Relaxed structures: HfZr3Ti2N6

Biaxial strain was applied to HfZr3Ti2N6 in the (001) plane. Positive strain is tensile. Indices refer to the conventional cell of the ordered crystal (Cm). The atoms and the rest of the lattice relaxed, so that the only stress is the imposed one.

HfZr3Ti2N6 (Cm), -1% biaxial strain in the (001) plane, relaxed in PBEsol:
{"group": "Cm", "cell": {"a": 10.291, "b": 3.112, "c": 8.903, "beta": 114.58}, "sites": [["Hf", "2a", 0.4985, 0.5, 0.495], ["N", "2a", 0.0006, 0, 0.7527], ["N", "2a", 0.0075, 0, 0.2501], ["N", "2a", 0.1596, 0.5, 0.0863], ["N", "2a", 0.1614, 0.5, 0.5751], ["N", "2a", 0.3275, 0, 0.4131], ["N", "2a", 0.3438, 0, 0.9228], ["Ti", "2a", 0.0027, 0, 0.006], ["Ti", "2a", 0.1648, 0.5, 0.3272], ["Zr", "2a", 0.1681, 0.5, 0.8387], ["Zr", "2a", 0.3325, 0, 0.667], ["Zr", "2a", 0.3331, 0, 0.166]]}

HfZr3Ti2N6 (Cm), -0.5% biaxial strain in the (001) plane, relaxed in PBEsol:
{"group": "Cm", "cell": {"a": 10.343, "b": 3.128, "c": 8.895, "beta": 114.88}, "sites": [["Hf", "2a", 0.4987, 0.5, 0.4951], ["N", "2a", 0.0005, 0, 0.7526], ["N", "2a", 0.0073, 0, 0.2499], ["N", "2a", 0.1597, 0.5, 0.0864], ["N", "2a", 0.1615, 0.5, 0.5751], ["N", "2a", 0.3279, 0, 0.4134], ["N", "2a", 0.3435, 0, 0.9225], ["Ti", "2a", 0.0028, 0, 0.0063], ["Ti", "2a", 0.1646, 0.5, 0.3269], ["Zr", "2a", 0.1679, 0.5, 0.8386], ["Zr", "2a", 0.3325, 0, 0.667], ["Zr", "2a", 0.3331, 0, 0.166]]}

HfZr3Ti2N6 (Cm), +0.5% biaxial strain in the (001) plane, relaxed in PBEsol:
{"group": "Cm", "cell": {"a": 10.447, "b": 3.159, "c": 8.879, "beta": 115.45}, "sites": [["Hf", "2a", 0.0008, 0, 0.5046], ["N", "2a", 0.1572, 0.5, 0.078], ["N", "2a", 0.1712, 0.5, 0.586], ["N", "2a", 0.3382, 0, 0.4247], ["N", "2a", 0.3401, 0, 0.9133], ["N", "2a", 0.4931, 0.5, 0.7504], ["N", "2a", 0.4997, 0.5, 0.2475], ["Ti", "2a", 0.3358, 0, 0.6737], ["Ti", "2a", 0.4969, 0.5, 0.9931], ["Zr", "2a", 0.167, 0.5, 0.8342], ["Zr", "2a", 0.1674, 0.5, 0.333], ["Zr", "2a", 0.3325, 0, 0.1615]]}

HfZr3Ti2N6 (Cm), +1% biaxial strain in the (001) plane, relaxed in PBEsol:
{"group": "Cm", "cell": {"a": 10.499, "b": 3.175, "c": 8.87, "beta": 115.72}, "sites": [["Hf", "2a", 0.0006, 0, 0.5044], ["N", "2a", 0.1575, 0.5, 0.0783], ["N", "2a", 0.1708, 0.5, 0.5857], ["N", "2a", 0.3381, 0, 0.4247], ["N", "2a", 0.34, 0, 0.9131], ["N", "2a", 0.4933, 0.5, 0.7506], ["N", "2a", 0.4998, 0.5, 0.2475], ["Ti", "2a", 0.3361, 0, 0.6741], ["Ti", "2a", 0.4967, 0.5, 0.9928], ["Zr", "2a", 0.167, 0.5, 0.8342], ["Zr", "2a", 0.1674, 0.5, 0.333], ["Zr", "2a", 0.3327, 0, 0.1616]]}

HfZr3Ti2N6 (Cm), +1% biaxial strain in the (001) plane, other dimensions held, relaxed in PBEsol:
{"group": "Cm", "cell": {"a": 10.499, "b": 3.175, "c": 8.903, "beta": 115.4}, "sites": [["Hf", "2a", 0.0004, 0, 0.5046], ["N", "2a", 0.1577, 0.5, 0.0783], ["N", "2a", 0.1706, 0.5, 0.5857], ["N", "2a", 0.3382, 0, 0.4245], ["N", "2a", 0.3399, 0, 0.9132], ["N", "2a", 0.4933, 0.5, 0.7504], ["N", "2a", 0.4998, 0.5, 0.2478], ["Ti", "2a", 0.336, 0, 0.6742], ["Ti", "2a", 0.4968, 0.5, 0.9927], ["Zr", "2a", 0.167, 0.5, 0.8342], ["Zr", "2a", 0.1673, 0.5, 0.333], ["Zr", "2a", 0.3329, 0, 0.1615]]}
